Cubic CaCdAg4 from first principles

CaCdAg4 was built from CaMgAg4 (F-43m) by replacing Mg by Cd.

Our DFT code relaxed the cell in r2SCAN, with our DFT code's soft PAW datasets, plane waves to 500 eV, Gaussian smearing of 0.1 eV. A copy was also relaxed with PBEsol (our DFT code).

Computing times, on virtual CPUs of a shared AMD EPYC server
Method | k-points | One run
r2SCAN (our DFT code) | 9×9×9 | 46 s on 1 CPU
PBEsol (our DFT code) | 9×9×9 | 32 s on 1 CPU
rSCAN (VASP) | 9×9×9 | not given
r2SCAN-L (VASP) | 9×9×9 | not given
HSE06 (our DFT code) | 7×7×7 | 38 s on 6 CPUs
One run is the wall time to compute the 6-atom cell from scratch, at fixed geometry with those k-points, plus any analysis of its bands, orbitals and charges, which differs between methods.

The plasma energy is the unscreened one, from the bands' slopes on the Fermi surface, which was sampled on a fine grid of its own, and not on the k-mesh. It is not the plasmon's energy, which is shifted by transitions between bands. Among metals that have been measured, Drude fits to optical data mostly come within 10% of such values for simple and noble metals. They are up to about 40% lower for transition metals and their compounds, and lower still for strongly correlated ones. The resistivity is only the part that phonons cause in a perfect, ordered crystal, by the Boltzmann equation with harmonic phonons and no thermal expansion. In tests, half of 74 compounds measured 1.1 to 2 times r2SCAN's value, or 1.2 to 2.1 times PBEsol's, in part from their defects. A quarter measured more, carbides often several times as much, and a few about a third less than was computed.

The crystal is cubic (F-43m). Its primitive cell in POSCAR format:
CaCdAg4
1.0
0 3.9385 3.9385
3.9385 0 3.9385
3.9385 3.9385 0
Cd Ca Ag
1 1 4
Direct
0.75 0.75 0.75
0 0 0
0.3753 0.8741 0.3753
0.3753 0.3753 0.8741
0.3753 0.3753 0.3753
0.8741 0.3753 0.3753

At 0 K, r2SCAN finds no imaginary vibration in a supercell of 48 atoms.

Formation energy (eV/atom): r2SCAN gives −0.195, PBEsol gives −0.207
Volume per atom (Å³): r2SCAN gives 20.36, PBEsol gives 19.71
Resistivity from phonons at 300 K (mean over directions), in μΩ cm: r2SCAN gives 15.1, PBEsol gives 14.2
Drude plasma energy (mean over directions), in eV: r2SCAN gives 5.89, PBEsol gives 5.69

It has no band gap in r2SCAN. It has none in HSE06 either. r2SCAN+D4 in our DFT code has no result, as its dispersion term jumps near this geometry.